Orthorhombic Ta2AuCu from first principles

This crystal was modelled from Ta2AuAg (Pmmm; itself made from TaAu by substitution) by replacing Ag by Cu.

How was it computed?
VASP relaxed the cell in PBE, with PBE PAW potentials (Cu, Ta_pv, Au), a 520 eV cutoff, Gaussian smearing of 0.1 eV. A copy was also relaxed with the machine-learned potential MACE-MPA-0.

Computing times, on virtual CPUs of a shared server
Method | k-points | One run
PBE (VASP) | 14×9×7 | 1.7 min on 1 CPU
MACE-MPA-0 | n/a | under 1 s on 1 CPU
One run is the wall time to compute the 4-atom cell from scratch, at fixed geometry with those k-points, plus any analysis of its bands, orbitals and charges, which differs between methods.

The density of states is a broadened average over interpolated bands, and can be 20% or more from the value at the Fermi level itself. The Fermi velocity is from interpolated bands, which at times puts it 10 to 20% too low.

Where are the atoms?
Orthorhombic, Pmmm (No. 47), with a = 2.861 Å, b = 4.053 Å, c = 5.681 Å
Cu 1c (0, 0, 1/2)
Ta 2t (1/2, 1/2, 0.259)
Au 1a (0, 0, 0)

What does the calculation predict?
Property | PBE | MACE-MPA-0
Formation energy (eV/atom) | 0.051 | 0.042
Volume per atom (Å³) | 16.47 | 16.25
Bulk modulus (GPa) | n/a | 191
Density of states at E_F (states/eV per atom) | 0.78 | n/a
Mean Fermi velocity (10⁵ m/s) | 4.6 | n/a

It has no band gap in PBE.

What is known of its stability?
At 0 K, MACE-MPA-0 finds no imaginary vibration in a supercell of 64 atoms. In PBE it is unstable against its elements.